Relaxed structures: YInO3

In YInO3, one In atom in 6 was replaced by Fe, Cu or Pt. All runs used one cell of 30 atoms, in which the atoms and the lattice relaxed.

Fe substituting for In in YInO3 (P63cm), 1 in 6, spin-polarized, relaxed in HSE06:
30
Lattice="6.242 0 0.022 -3.121 5.4053 -0.011 0.0428 0 12.1622" pbc="T T T"
Y 3.087 1.781 0.417
Y -0.034 3.624 0.406
O 1.884 0 1.239
O 5.263 1.671 1.182
O 2.142 3.734 1.171
O -0.051 3.701 2.942
O 3.07 1.704 2.953
Fe 2.094 0 3.226
In 5.207 1.799 3.243
In 2.086 3.606 3.232
O 0.127 0 3.553
O 2.301 0 5.181
O -1.08 1.938 5.267
O 2.041 3.467 5.278
Y 0.067 0 5.975
Y 3.161 1.79 6.425
Y 0.04 3.615 6.414
O 4.361 0 7.218
O 1.003 1.656 7.206
O -2.118 3.749 7.195
O 3.156 1.802 8.984
O 0.035 3.603 8.973
In 4.195 0 9.318
In 1.074 1.803 9.308
In -2.047 3.603 9.297
O 6.273 0 9.713
O 4.01 0 11.399
O 1.155 1.945 11.388
O 4.276 3.46 11.399
Y 6.28 0 12.149

Fe substituting for In in YInO3 (P63cm), 1 in 6, spin-polarized, relaxed in PBEsol:
30
Lattice="6.2331 0 0.0268 -3.1165 5.3973 -0.0134 0.0523 0 12.1277" pbc="T T T"
Y 3.078 1.777 0.435
Y -0.038 3.62 0.422
O 1.866 0 1.241
O 5.255 1.662 1.174
O 2.139 3.735 1.16
O 3.065 1.7 2.921
O -0.052 3.697 2.908
Fe 2.094 0 3.223
In 5.2 1.796 3.242
In 2.084 3.602 3.228
O 0.133 0 3.561
O 2.318 0 5.162
O -1.072 1.942 5.265
O 2.045 3.456 5.278
Y 0.075 0 5.948
Y 3.166 1.789 6.419
Y 0.049 3.608 6.406
O 4.373 0 7.191
O 1.006 1.646 7.178
O -2.111 3.751 7.165
O 3.16 1.8 8.921
O 0.043 3.598 8.908
In 4.196 0 9.298
In 1.081 1.801 9.287
In -2.036 3.597 9.273
O 6.271 0 9.719
O 4.001 0 11.381
O 1.163 1.952 11.369
O 4.28 3.446 11.382
Y 6.278 0 12.119

Fe substituting for In in YInO3 (P63cm), 1 in 6, spin-polarized, relaxed in r2SCAN:
30
Lattice="6.2518 0 0.0238 -3.1259 5.4136 -0.0119 0.0463 0 12.1861" pbc="T T T"
Y 3.09 1.784 0.426
Y -0.036 3.63 0.414
O 1.878 0 1.245
O 5.273 1.669 1.186
O 2.147 3.745 1.174
O -0.051 3.706 2.939
O 3.075 1.707 2.951
Fe 2.099 0 3.234
In 2.09 3.612 3.24
In 5.215 1.802 3.252
O 0.129 0 3.565
O 2.315 0 5.188
O -1.08 1.946 5.279
O 2.045 3.468 5.291
Y 0.07 0 5.981
Y 3.169 1.794 6.444
Y 0.043 3.62 6.432
O 4.378 0 7.234
O 1.004 1.654 7.222
O -2.122 3.76 7.21
O 3.164 1.805 8.989
O 0.038 3.609 8.977
In 4.205 0 9.338
In 1.079 1.806 9.328
In -2.047 3.608 9.316
O 6.285 0 9.742
O 4.013 0 11.423
O 1.161 1.955 11.411
O 4.287 3.459 11.423
Y 6.292 0 12.171

Cu substituting for In in YInO3 (P63cm), 1 in 6, relaxed in HSE06:
30
Lattice="6.2602 0 0.0193 -3.1301 5.4269 -0.0096 0.0376 0 12.0301" pbc="T T T"
Y 3.113 1.802 0.447
Y -0.017 3.625 0.437
O 5.285 1.671 1.141
O 2.155 3.756 1.131
O 1.896 0 1.343
O 3.101 1.759 2.899
O -0.029 3.668 2.889
Cu 2.093 0 3.174
In 5.219 1.805 3.206
In 2.089 3.622 3.197
O 0.068 0 3.528
O 2.298 0 5.007
O -1.088 1.95 5.235
O 2.042 3.477 5.245
Y 0.046 0 5.885
Y 3.171 1.819 6.334
Y 0.041 3.608 6.324
O 4.329 0 7.113
O 1.013 1.643 7.114
O -2.117 3.784 7.104
O 3.171 1.824 8.886
O 0.04 3.603 8.877
In 4.189 0 9.212
In 1.081 1.8 9.212
In -2.049 3.627 9.202
O 6.271 0 9.602
O 3.994 0 11.291
O 1.175 1.92 11.289
O -1.955 3.507 11.279
Y 6.277 0 12.03

Cu substituting for In in YInO3 (P63cm), 1 in 6, relaxed in PBEsol:
30
Lattice="6.2496 0 0.0205 -3.1248 5.4175 -0.0103 0.04 0 12.0178" pbc="T T T"
Y -0.02 3.621 0.444
Y 3.105 1.796 0.454
O 5.277 1.665 1.136
O 2.153 3.752 1.125
O 1.881 0 1.323
O 3.093 1.751 2.875
O -0.032 3.667 2.865
Cu 2.087 0 3.173
In 5.21 1.802 3.208
In 2.085 3.616 3.198
O 0.076 0 3.54
O 2.305 0 5.025
O -1.085 1.95 5.24
O 2.04 3.467 5.25
Y 0.053 0 5.878
Y 3.167 1.812 6.335
Y 0.043 3.605 6.325
O 4.335 0 7.1
O 1.008 1.637 7.102
O -2.117 3.781 7.091
O 3.167 1.82 8.842
O 0.042 3.598 8.832
In 4.185 0 9.206
In 1.081 1.798 9.206
In -2.044 3.62 9.195
O 6.263 0 9.622
O 3.984 0 11.289
O 1.178 1.926 11.286
O -1.947 3.491 11.276
Y 6.272 0 12.02

Cu substituting for In in YInO3 (P63cm), 1 in 6, relaxed in r2SCAN:
30
Lattice="6.2698 0 0.0198 -3.1349 5.4354 -0.0099 0.0386 0 12.0636" pbc="T T T"
Y -0.019 3.632 0.441
Y 3.116 1.804 0.451
O 5.295 1.67 1.146
O 2.16 3.765 1.136
O 1.892 0 1.337
O 3.105 1.762 2.902
O -0.03 3.674 2.892
Cu 2.096 0 3.184
In 5.227 1.807 3.217
In 2.092 3.628 3.207
O 0.069 0 3.542
O 2.309 0 5.032
O -1.09 1.956 5.25
O 2.045 3.479 5.26
Y 0.049 0 5.899
Y 0.042 3.616 6.346
Y 3.176 1.82 6.355
O 4.344 0 7.135
O 1.012 1.642 7.136
O -2.123 3.793 7.126
O 3.176 1.827 8.9
O 0.041 3.609 8.89
In 4.197 0 9.238
In 1.083 1.803 9.238
In -2.052 3.632 9.228
O 6.281 0 9.638
O 3.997 0 11.322
O 1.179 1.93 11.319
O -1.955 3.505 11.31
Y 6.289 0 12.062

Pt substituting for In in YInO3 (P63cm), 1 in 6, spin-polarized, relaxed in HSE06:
30
Lattice="6.342 -0.0401 -0.0135 -3.2051 5.4797 0.0039 -0.0266 -0.0062 12.0814" pbc="T T T"
Y 0.029 3.624 0.363
Y 3.199 1.844 0.454
O -0.922 1.704 1.099
O 2.17 3.815 1.063
O -1.347 5.319 1.307
O 3.255 1.973 2.764
O 0.13 3.718 2.832
In -1.075 1.956 3.198
In 2.199 3.689 3.181
Pt -1.349 5.04 3.221
O -0.034 0.182 3.629
O -1.038 5.282 5.114
O 5.144 1.95 5.282
O 1.996 3.494 5.263
Y 6.263 -0.031 5.974
Y 3.142 1.841 6.367
Y -0.039 3.595 6.407
O 4.297 -0.019 7.131
O 0.965 1.646 7.146
O 4.096 3.766 7.168
O 3.132 1.795 8.885
O -0.041 3.598 8.929
In 4.17 -0.025 9.235
In 1.039 1.79 9.249
In 4.18 3.607 9.249
O 3.073 5.427 9.592
O 3.982 0.003 11.306
O 1.168 1.911 11.318
O -2.057 3.52 11.316
Y 6.285 -0.029 12.009

Pt substituting for In in YInO3 (P63cm), 1 in 6, spin-polarized, relaxed in PBEsol:
30
Lattice="6.3253 -0.0479 -0.0147 -3.2036 5.461 0.0078 -0.0288 0.0012 12.0724" pbc="T T T"
Y 0.029 3.604 0.374
Y 3.185 1.818 0.46
O -0.927 1.694 1.101
O 2.175 3.785 1.058
O -1.354 5.297 1.296
O 3.207 1.9 2.767
O 0.149 3.734 2.795
In -1.09 1.991 3.203
In 2.224 3.678 3.183
Pt -1.359 5.017 3.222
O -0.024 0.22 3.649
O -1.037 5.273 5.125
O 5.119 1.943 5.289
O 1.978 3.479 5.266
Y 6.243 -0.032 5.961
Y 3.124 1.829 6.361
Y -0.044 3.584 6.411
O 4.289 -0.019 7.118
O 0.953 1.64 7.136
O -2.249 3.804 7.169
O 3.118 1.787 8.847
O -0.05 3.585 8.896
In 4.156 -0.026 9.228
In 1.032 1.786 9.246
In 4.163 3.593 9.245
O 3.054 5.401 9.611
O 3.969 0.002 11.307
O 1.165 1.91 11.321
O -2.052 3.508 11.322
Y 6.263 -0.032 11.996

Pt substituting for In in YInO3 (P63cm), 1 in 6, spin-polarized, relaxed in r2SCAN:
30
Lattice="6.351 -0.0472 -0.0158 -3.2158 5.4833 0.0074 -0.0309 -0.0008 12.1147" pbc="T T T"
Y 0.028 3.62 0.368
Y 3.198 1.828 0.461
O -0.926 1.7 1.11
O 2.18 3.807 1.069
O -1.353 5.325 1.304
O 3.238 1.938 2.78
O 0.14 3.729 2.825
In -1.087 1.975 3.211
In 2.215 3.688 3.191
Pt -1.361 5.037 3.233
O -0.035 0.201 3.648
O -1.038 5.304 5.139
O 5.141 1.954 5.296
O 1.986 3.493 5.275
Y 6.268 -0.032 5.985
Y 3.136 1.834 6.377
Y -0.046 3.599 6.431
O 4.305 -0.019 7.151
O 0.957 1.648 7.168
O -2.258 3.818 7.201
O 3.129 1.794 8.899
O -0.05 3.6 8.948
In 4.172 -0.024 9.259
In 1.036 1.793 9.275
In 4.178 3.608 9.273
O 3.066 5.425 9.625
O 3.983 0.001 11.336
O 1.166 1.916 11.35
O -2.064 3.521 11.351
Y 6.289 -0.034 12.034
